Relaxed structures: TaIr2Cu

In TaIr2Cu, one Ir atom in 16 was replaced by Ru or Pd. All runs used one cell of 32 atoms, in which the atoms and the lattice relaxed.

TaIr2Cu (I4/mmm), relaxed in r2SCAN+D3(BJ)-ATM:
{"group": "I4/mmm", "cell": {"a": 4.002, "c": 7.177}, "sites": [["Cu", "2b", 0, 0, 0.5], ["Ir", "4d", 0, 0.5, 0.25], ["Ta", "2a", 0, 0, 0]]}

TaIr2Cu (I4/mmm), relaxed in HSE06:
{"group": "I4/mmm", "cell": {"a": 4.038, "c": 7.07}, "sites": [["Cu", "2b", 0, 0, 0.5], ["Ir", "4d", 0, 0.5, 0.25], ["Ta", "2a", 0, 0, 0]]}

TaIr2Cu (I4/mmm), relaxed in HISS:
{"group": "I4/mmm", "cell": {"a": 4.043, "c": 6.989}, "sites": [["Cu", "2b", 0, 0, 0.5], ["Ir", "4d", 0, 0.5, 0.25], ["Ta", "2a", 0, 0, 0]]}

Ru substituting for Ir in TaIr2Cu (I4/mmm), 1 in 16, relaxed in r2SCAN:
{"group": "I-4m2", "cell": {"a": 8.02, "c": 14.363}, "sites": [["Cu", "8i", 0, 0.2502, 0.1247], ["Cu", "8i", 0, 0.2504, 0.6254], ["Ir", "2a", 0, 0, 0], ["Ir", "2b", 0, 0, 0.5], ["Ir", "2c", 0, 0.5, 0.25], ["Ir", "4e", 0, 0, 0.2507], ["Ir", "4f", 0, 0.5, 0.5013], ["Ir", "8g", 0.2498, 0.2498, 0], ["Ir", "8h", 0.2496, 0.2504, 0.25], ["Ru", "2d", 0, 0.5, 0.75], ["Ta", "8i", 0, 0.2501, 0.8737], ["Ta", "8i", 0, 0.2506, 0.3756]]}

Ru substituting for Ir in TaIr2Cu (I4/mmm), 1 in 16, relaxed in PBEsol:
{"group": "I-4m2", "cell": {"a": 7.927, "c": 14.507}, "sites": [["Cu", "8i", 0, 0.2501, 0.1248], ["Cu", "8i", 0, 0.2505, 0.6253], ["Ir", "2a", 0, 0, 0], ["Ir", "2b", 0, 0, 0.5], ["Ir", "2c", 0, 0.5, 0.25], ["Ir", "4e", 0, 0, 0.2505], ["Ir", "4f", 0, 0.5, 0.5009], ["Ir", "8g", 0.2497, 0.2497, 0], ["Ir", "8h", 0.25, 0.25, 0.25], ["Ru", "2d", 0, 0.5, 0.75], ["Ta", "8i", 0, 0.2502, 0.874], ["Ta", "8i", 0, 0.2505, 0.3754]]}

Ru substituting for Ir in TaIr2Cu (I4/mmm), 1 in 16, relaxed in r2SCAN+D3(BJ)-ATM:
{"group": "I-4m2", "cell": {"a": 8.002, "c": 14.349}, "sites": [["Cu", "8i", 0, 0.2502, 0.1248], ["Cu", "8i", 0, 0.2504, 0.6254], ["Ir", "2a", 0, 0, 0], ["Ir", "2b", 0, 0, 0.5], ["Ir", "2c", 0, 0.5, 0.25], ["Ir", "4e", 0, 0, 0.2507], ["Ir", "4f", 0, 0.5, 0.5013], ["Ir", "8g", 0.2497, 0.2497, 0], ["Ir", "8h", 0.2496, 0.2504, 0.25], ["Ru", "2d", 0, 0.5, 0.75], ["Ta", "8i", 0, 0.2501, 0.8737], ["Ta", "8i", 0, 0.2506, 0.3756]]}

Ru substituting for Ir in TaIr2Cu (I4/mmm), 1 in 16, relaxed in HSE06:
{"group": "I-4m2", "cell": {"a": 8.11, "c": 14.013}, "sites": [["Cu", "8i", 0, 0.2502, 0.6255], ["Cu", "8i", 0, 0.2504, 0.1246], ["Ir", "2a", 0, 0, 0], ["Ir", "2b", 0, 0, 0.5], ["Ir", "2c", 0, 0.5, 0.25], ["Ir", "4e", 0, 0, 0.2509], ["Ir", "4f", 0, 0.5, 0.502], ["Ir", "8g", 0.2497, 0.2497, 0], ["Ir", "8h", 0.2491, 0.2509, 0.25], ["Ru", "2d", 0, 0.5, 0.75], ["Ta", "8i", 0, 0.2501, 0.8732], ["Ta", "8i", 0, 0.2507, 0.3757]]}

Pd substituting for Ir in TaIr2Cu (I4/mmm), 1 in 16, relaxed in r2SCAN:
{"group": "I-4m2", "cell": {"a": 8.031, "c": 14.347}, "sites": [["Cu", "8i", 0, 0.2507, 0.6252], ["Cu", "8i", 0, 0.2508, 0.1251], ["Ir", "2a", 0, 0, 0], ["Ir", "2b", 0, 0, 0.5], ["Ir", "2c", 0, 0.5, 0.25], ["Ir", "4e", 0, 0, 0.2502], ["Ir", "4f", 0, 0.5, 0.5008], ["Ir", "8g", 0.2494, 0.2494, 0.5], ["Ir", "8h", 0.2493, 0.2507, 0.75], ["Pd", "2d", 0, 0.5, 0.75], ["Ta", "8i", 0, 0.2471, 0.877], ["Ta", "8i", 0, 0.2489, 0.3745]]}

Pd substituting for Ir in TaIr2Cu (I4/mmm), 1 in 16, relaxed in PBEsol:
{"group": "I-4m2", "cell": {"a": 7.945, "c": 14.466}, "sites": [["Cu", "8i", 0, 0.2505, 0.6251], ["Cu", "8i", 0, 0.2508, 0.1251], ["Ir", "2a", 0, 0, 0], ["Ir", "2b", 0, 0, 0.5], ["Ir", "2c", 0, 0.5, 0.25], ["Ir", "4e", 0, 0, 0.2502], ["Ir", "4f", 0, 0.5, 0.5007], ["Ir", "8g", 0.2495, 0.2495, 0.5], ["Ir", "8h", 0.2494, 0.2506, 0.75], ["Pd", "2d", 0, 0.5, 0.75], ["Ta", "8i", 0, 0.2473, 0.8768], ["Ta", "8i", 0, 0.249, 0.3744]]}

Pd substituting for Ir in TaIr2Cu (I4/mmm), 1 in 16, relaxed in r2SCAN+D3(BJ)-ATM:
{"group": "I-4m2", "cell": {"a": 8.017, "c": 14.319}, "sites": [["Cu", "8i", 0, 0.2507, 0.6252], ["Cu", "8i", 0, 0.2508, 0.1252], ["Ir", "2a", 0, 0, 0], ["Ir", "2b", 0, 0, 0.5], ["Ir", "2c", 0, 0.5, 0.25], ["Ir", "4e", 0, 0, 0.2501], ["Ir", "4f", 0, 0.5, 0.5007], ["Ir", "8g", 0.2494, 0.2494, 0.5], ["Ir", "8h", 0.2492, 0.2508, 0.75], ["Pd", "2d", 0, 0.5, 0.75], ["Ta", "8i", 0, 0.2472, 0.877], ["Ta", "8i", 0, 0.2489, 0.3744]]}

Pd substituting for Ir in TaIr2Cu (I4/mmm), 1 in 16, relaxed in HSE06:
{"group": "I-4m2", "cell": {"a": 8.075, "c": 14.152}, "sites": [["Cu", "8i", 0, 0.2506, 0.1252], ["Cu", "8i", 0, 0.2509, 0.6252], ["Ir", "2a", 0, 0, 0], ["Ir", "2b", 0, 0, 0.5], ["Ir", "2c", 0, 0.5, 0.25], ["Ir", "4e", 0, 0, 0.2499], ["Ir", "4f", 0, 0.5, 0.5002], ["Ir", "8g", 0.2494, 0.2494, 0.5], ["Ir", "8h", 0.2492, 0.2508, 0.75], ["Pd", "2d", 0, 0.5, 0.75], ["Ta", "8i", 0, 0.2472, 0.8774], ["Ta", "8i", 0, 0.2486, 0.3744]]}

Pd substituting for Ir in TaIr2Cu (I4/mmm), 1 in 16, relaxed in HISS:
{"group": "I-4m2", "cell": {"a": 8.082, "c": 14.002}, "sites": [["Cu", "8i", 0, 0.2505, 0.1251], ["Cu", "8i", 0, 0.2509, 0.6253], ["Ir", "2a", 0, 0, 0], ["Ir", "2b", 0, 0, 0.5], ["Ir", "2c", 0, 0.5, 0.25], ["Ir", "4e", 0, 0, 0.2498], ["Ir", "4f", 0, 0.5, 0.0001], ["Ir", "8g", 0.2494, 0.2494, 0.5], ["Ir", "8h", 0.2493, 0.2507, 0.75], ["Pd", "2d", 0, 0.5, 0.75], ["Ta", "8i", 0, 0.2473, 0.8774], ["Ta", "8i", 0, 0.2485, 0.3744]]}
